Relaxed structures: HfTi2C3

One point defect at a time was put into HfTi2C3: Ti vacancy; O interstitial. The perfect cell has 24 atoms. Its lattice was held, and the atoms relaxed.

A neutral Ti vacancy in HfTi2C3 (P-3m1), 24-atom cell, relaxed in r2SCAN (VASP):
{"group": "P3m1", "cell": {"a": 6.29, "c": 7.671}, "sites": [["C", "1a", 0, 0, 0.9969], ["C", "1b", "1/3", "2/3", 0.322], ["C", "1c", "2/3", "1/3", 0.6802], ["C", "3d", 0.1599, 0.3199, 0.6726], ["C", "3d", 0.3344, 0.1672, 0.3227], ["C", "3d", 0.5058, 0.0116, 0.0066], ["Hf", "1a", 0, 0, 0.4916], ["Hf", "3d", 0.0033, 0.5016, 0.5062], ["Ti", "1c", "2/3", "1/3", 0.1651], ["Ti", "3d", 0.1704, 0.3407, 0.1547], ["Ti", "3d", 0.3318, 0.1659, 0.8387]]}

A neutral Ti vacancy in HfTi2C3 (P-3m1), 24-atom cell, relaxed in PBE (GPAW):
{"group": "P3m1", "cell": {"a": 6.307, "c": 7.687}, "sites": [["C", "1a", 0, 0, 0.3207], ["C", "1b", "1/3", "2/3", 0.6814], ["C", "1c", "2/3", "1/3", 0.9973], ["C", "3d", 0.0012, 0.5006, 0.3213], ["C", "3d", 0.172, 0.344, 0.0058], ["C", "3d", 0.3459, 0.1729, 0.675], ["Hf", "1c", "2/3", "1/3", 0.4918], ["Hf", "3d", 0.1652, 0.3304, 0.5058], ["Ti", "1b", "1/3", "2/3", 0.1644], ["Ti", "3d", 0.3263, 0.1631, 0.1546], ["Ti", "3d", 0.5007, 0.0015, 0.8391]]}

A neutral O interstitial in HfTi2C3 (P-3m1), 24-atom cell, relaxed in r2SCAN (VASP):
25
Lattice="3.1452 -5.4476 0 3.1452 5.4476 0 0 0 7.671" pbc="T T T"
C 1.579 2.726 0.005
O 0.911 -0.521 0.355
Ti 3.173 -1.827 1.24
Ti 4.667 0.943 1.199
Ti 1.618 1.021 1.278
Ti 3.074 3.545 1.278
C 3.176 -3.628 2.457
C 1.623 -0.931 2.547
C 4.735 -0.928 2.457
C 3.154 1.817 2.477
Hf 1.582 -2.734 3.8
Hf 0.022 -0.007 3.807
Hf 3.164 0.005 3.8
Hf 1.58 2.725 3.854
C 3.171 -1.825 5.168
C 1.591 0.896 5.173
C 4.724 0.91 5.155
C 3.17 3.63 5.173
Ti 1.639 -0.94 6.289
Ti 3.125 -3.588 6.384
Ti 4.674 -0.904 6.384
Ti 3.179 1.802 6.412
C 3.238 0.025 7.625
C 6.108 0.111 7.565
C 4.748 2.64 7.625

A neutral O interstitial in HfTi2C3 (P-3m1), 24-atom cell, relaxed in PBE (GPAW):
25
Lattice="3.1536 -5.4622 0 3.1536 5.4622 0 0 0 7.6873" pbc="T T T"
C 1.581 2.733 0.001
O 0.911 -0.516 0.35
Ti 3.183 -1.832 1.24
Ti 4.677 0.946 1.205
Ti 1.625 1.032 1.282
Ti 3.079 3.551 1.279
C 3.183 -3.637 2.452
C 1.625 -0.933 2.534
C 4.746 -0.929 2.452
C 3.163 1.822 2.476
Hf 1.587 -2.743 3.81
Hf 0.021 -0.007 3.815
Hf 3.174 0.005 3.81
Hf 1.586 2.731 3.86
C 3.18 -1.831 5.186
C 1.595 0.898 5.196
C 4.738 0.911 5.178
C 3.178 3.639 5.195
Ti 1.649 -0.948 6.295
Ti 3.136 -3.596 6.398
Ti 4.686 -0.909 6.398
Ti 3.187 1.807 6.43
C 3.243 0.023 7.644
C 6.125 0.107 7.589
C 4.76 2.652 7.644
